Crystal record: SnSb2S2Te2 (R3m)

The starting structure is that of GeSb2Te4 (R3m), with half of the Te replaced by S and Ge replaced by Sn in one ordered arrangement.

We optimised the atoms and lattice with plane-wave rev-vdW-DF2 in VASP, keeping the symmetry. We then ran the hybrid HSE06 (VASP) on the result.

Computing times, on virtual CPUs of a shared server
Method | k-points | One run
rev-vdW-DF2 (VASP) | 7×7×7 | 3.4 min on 1 CPU
r2SCAN (VASP) | 7×7×7 | 5.7 min on 1 CPU
HSE06 (VASP) | 4×4×4 | 7.2 min on 8 CPUs
One run is the wall time to compute the 7-atom cell from scratch, at fixed geometry with those k-points, plus any analysis of its bands, orbitals and charges, which differs between methods.

The HSE06 k-mesh misses a band edge, which was reached by a step of 0.25 eV along the rev-vdW-DF2 bands. Spin-orbit coupling is left out of the properties listed below, though the crystal holds Te. The formation energy's elemental references include the S8 molecule.

The crystal is trigonal (R3m). Its primitive cell in fractional coordinates:
a, b, c = 4.161, 4.161, 13.297 Å; α, β, γ = 90°, 99°, 120°
S 0.7393 0.8697 0.609
S 0.5771 0.2885 0.8656
Sn 0.14 0.57 0.71
Sb 0.8618 0.4309 0.2927
Sb 0.9826 0.9913 0.9739
Te 0.2846 0.1423 0.4268
Te 0.4146 0.7073 0.1219

Sn has 6 S at 2.74 to 3.15 Å.

Property | Method and value
Band gap (eV) | HSE06 gives 0.30
Formation energy (eV/atom) | rev-vdW-DF2 gives −0.276
Volume per atom (Å³) | rev-vdW-DF2 gives 28.01